Relaxed structures: TiTaRu4Al2

In TiTaRu4Al2, a fraction x of the Ta atoms was replaced by Nb. Every composition used one cell of 16 atoms with 2 of these sites, and the atoms and the lattice relaxed.

TiTaRu4Al2 (P4/mmm), relaxed in PBE (VASP):
{"group": "P4/mmm", "cell": {"a": 4.34, "c": 6.132}, "sites": [["Al", "1b", 0, 0, 0.5], ["Al", "1c", 0.5, 0.5, 0], ["Ru", "4i", 0, 0.5, 0.2523], ["Ta", "1a", 0, 0, 0], ["Ti", "1d", 0.5, 0.5, 0.5]]}

TiNbRu4Al2 (P4/mmm), relaxed in PBE (VASP):
{"group": "P4/mmm", "cell": {"a": 4.338, "c": 6.133}, "sites": [["Al", "1b", 0, 0, 0.5], ["Al", "1c", 0.5, 0.5, 0], ["Nb", "1a", 0, 0, 0], ["Ru", "4i", 0, 0.5, 0.2522], ["Ti", "1d", 0.5, 0.5, 0.5]]}
